Crystal record: GeCN2O (P21)

GeCN2O was built from GeSiN2O (P21; itself made from Si2N2O by substitution) by replacing Si by C.

VASP relaxed the cell in PBEsol, with PBE PAW potentials (C, N, O, Ge_d), a 520 eV cutoff, Gaussian smearing of 0.02 eV. That geometry also served for the hybrid r2SCANh (VASP). A copy was also relaxed with the machine-learned potential SevenNet-0.

Computing times, on virtual CPUs of a shared server
Method | k-points | One run
PBEsol (VASP) | 5×5×5 | 1.7 min on 1 CPU
r2SCAN (VASP) | 5×5×5 | 4.1 min on 1 CPU
r2SCANh (VASP) | 3×3×3 | 2.7 min on 2 CPUs
SevenNet-0 | n/a | under 1 s on 1 CPU
One run is the wall time to compute the 10-atom cell from scratch, at fixed geometry with those k-points, plus any analysis of its bands, orbitals and charges, which differs between methods.

The r2SCANh k-mesh misses a band edge, which was reached by a step of 0.08 eV along the PBEsol bands. The formation energy's elemental references include diamond-cubic C.

The crystal is monoclinic (P21). Its primitive cell in fractional coordinates:
a, b, c = 4.964, 4.385, 5.012 Å; α, β, γ = 90°, 119.04°, 90°
N 0.9642 0.6032 0.3697
N 0.0358 0.1032 0.6303
N 0.7019 0.1734 0.0909
N 0.2981 0.6734 0.9091
O 0.2369 0.1778 0.3132
O 0.7631 0.6778 0.6868
C 0.9814 0.2683 0.3578
C 0.0186 0.7683 0.6422
Ge 0.6969 0.77 0.9938
Ge 0.3031 0.27 0.0062

Band gap (eV): PBEsol gives 3.72, r2SCANh gives 5.23
Formation energy (eV/atom): PBEsol gives −0.346, SevenNet-0 gives −0.238
Volume per atom (Å³): PBEsol gives 9.54, SevenNet-0 gives 9.74
Bulk modulus (GPa): SevenNet-0 gives 109
Harmonic-mean electron mass (m_e): PBEsol gives 0.597
Harmonic-mean hole mass (m_e): PBEsol gives 1.75

In PBEsol the gap is indirect; the valence edge is mainly N p.

At 0 K, SevenNet-0 finds no imaginary vibration in a supercell of 80 atoms.